Relaxed structures: Mo6TlS8

In Mo6TlS8, one S atom in 16 (3-fold site) was replaced by Cl or Se. All runs used one cell of 30 atoms, in which the atoms and the lattice relaxed.

Mo6TlS8 (R-3), relaxed in r2SCAN (VASP):
{"group": "R-3", "cell": {"a": 9.312, "c": 11.712}, "sites": [["Mo", "18f", 0.0088, 0.1691, 0.4037], ["S", "6c", 0, 0, 0.248], ["S", "18f", 0.0173, 0.3718, 0.2491], ["Tl", "3a", 0, 0, 0]]}

Mo6TlS8 (R-3), relaxed in PBEsol (VASP):
{"group": "R-3", "cell": {"a": 9.096, "c": 11.551}, "sites": [["Mo", "18f", 0.0129, 0.1771, 0.3994], ["S", "6c", 0, 0, 0.2451], ["S", "18f", 0.0132, 0.373, 0.2485], ["Tl", "3a", 0, 0, 0]]}

Cl substituting for S (3-fold site) in Mo6TlS8 (R-3), 1 in 16, relaxed in r2SCAN (VASP):
{"group": "R3", "cell": {"a": 9.348, "c": 23.437}, "sites": [["Cl", "3a", 0, 0, 0.1221], ["Mo", "9b", 0.0085, 0.1688, 0.2977], ["Mo", "9b", 0.0091, 0.1687, 0.7977], ["Mo", "9b", 0.1684, 0.1588, 0.7026], ["Mo", "9b", 0.1688, 0.1604, 0.2042], ["S", "3a", 0, 0, 0.3756], ["S", "3a", 0, 0, 0.6246], ["S", "3a", 0, 0, 0.8754], ["S", "9b", 0.0182, 0.3741, 0.8744], ["S", "9b", 0.0182, 0.3725, 0.3751], ["S", "9b", 0.0403, 0.6894, 0.4592], ["S", "9b", 0.0404, 0.6903, 0.958], ["Tl", "3a", 0, 0, 0.4998], ["Tl", "3a", 0, 0, 0.9956]]}

Cl substituting for S (3-fold site) in Mo6TlS8 (R-3), 1 in 16, relaxed in PBEsol (VASP):
{"group": "R3", "cell": {"a": 9.111, "c": 23.111}, "sites": [["Cl", "3a", 0, 0, 0.1213], ["Mo", "9b", 0.0127, 0.1765, 0.2998], ["Mo", "9b", 0.0127, 0.1764, 0.7999], ["Mo", "9b", 0.169, 0.6785, 0.8682], ["Mo", "9b", 0.17, 0.6793, 0.3671], ["S", "3a", 0, 0, 0.3771], ["S", "3a", 0, 0, 0.623], ["S", "3a", 0, 0, 0.877], ["S", "9b", 0.0129, 0.3735, 0.8754], ["S", "9b", 0.013, 0.3729, 0.3756], ["S", "9b", 0.0405, 0.6947, 0.9575], ["S", "9b", 0.0405, 0.695, 0.4586], ["Tl", "3a", 0, 0, 0.4999], ["Tl", "3a", 0, 0, 0.9958]]}

Se substituting for S (3-fold site) in Mo6TlS8 (R-3), 1 in 16, relaxed in r2SCAN (VASP):
{"group": "R3", "cell": {"a": 9.334, "c": 23.576}, "sites": [["Mo", "9b", 0.0085, 0.8391, 0.7966], ["Mo", "9b", 0.0088, 0.8403, 0.2973], ["Mo", "9b", 0.168, 0.0083, 0.7018], ["Mo", "9b", 0.1688, 0.0089, 0.2024], ["S", "3a", 0, 0, 0.1255], ["S", "3a", 0, 0, 0.3749], ["S", "3a", 0, 0, 0.6242], ["S", "9b", 0.0177, 0.6451, 0.875], ["S", "9b", 0.0178, 0.646, 0.3747], ["S", "9b", 0.0386, 0.3517, 0.4574], ["S", "9b", 0.0391, 0.3511, 0.958], ["Se", "3a", 0, 0, 0.8802], ["Tl", "3a", 0, 0, 0.0055], ["Tl", "3a", 0, 0, 0.4995]]}

Se substituting for S (3-fold site) in Mo6TlS8 (R-3), 1 in 16, relaxed in PBEsol (VASP):
{"group": "R3", "cell": {"a": 9.095, "c": 23.231}, "sites": [["Mo", "9b", 0.0128, 0.8345, 0.7992], ["Mo", "9b", 0.0129, 0.8361, 0.2996], ["Mo", "9b", 0.169, 0.489, 0.8666], ["Mo", "9b", 0.1692, 0.4901, 0.3661], ["S", "3a", 0, 0, 0.1238], ["S", "3a", 0, 0, 0.3766], ["S", "3a", 0, 0, 0.6225], ["S", "9b", 0.0129, 0.6395, 0.8753], ["S", "9b", 0.0131, 0.6408, 0.3752], ["S", "9b", 0.0395, 0.3461, 0.9575], ["S", "9b", 0.0395, 0.347, 0.4571], ["Se", "3a", 0, 0, 0.8822], ["Tl", "3a", 0, 0, 0.0057], ["Tl", "3a", 0, 0, 0.4995]]}
